Relaxed structures: HfWN2

The amount of Nb in HfWN2 was varied, by putting it in place of one W atom in cells of 36 and 16 atoms. In each cell the atoms and the lattice relaxed.

Nb substituting for W in HfWN2 (P-6m2), 11.1% Nb, relaxed in PBE (Quantum ESPRESSO):
{"group": "R3m", "cell": {"a": 8.857, "c": 17.716}, "sites": [["Hf", "3a", 0, 0, 0.1112], ["Hf", "3a", 0, 0, 0.4441], ["Hf", "3a", 0, 0, 0.7779], ["Hf", "18c", 0.0001, 0.3331, 0.4445], ["N", "9b", 0.1076, 0.5538, 0.0207], ["N", "9b", 0.1076, 0.5538, 0.8681], ["N", "9b", 0.1108, 0.2216, 0.6866], ["N", "9b", 0.1109, 0.2218, 0.5355], ["N", "9b", 0.111, 0.222, 0.8691], ["N", "9b", 0.1111, 0.2222, 0.0199], ["Nb", "3a", 0, 0, 0.2777], ["W", "3a", 0, 0, 0.6111], ["W", "3a", 0, 0, 0.9446], ["W", "18c", 0.0003, 0.333, 0.6111]]}

Nb substituting for W in HfWN2 (P-6m2), 25% Nb, relaxed in PBE (Quantum ESPRESSO):
{"group": "P-6m2", "cell": {"a": 5.925, "c": 5.883}, "sites": [["Hf", "1a", 0, 0, 0], ["Hf", "3j", 0.5008, 0.0015, 0], ["N", "2h", "1/3", "2/3", 0.273], ["N", "6n", 0.3373, 0.1687, 0.2698], ["Nb", "1b", 0, 0, 0.5], ["W", "3k", 0.5001, 0.0003, 0.5]]}
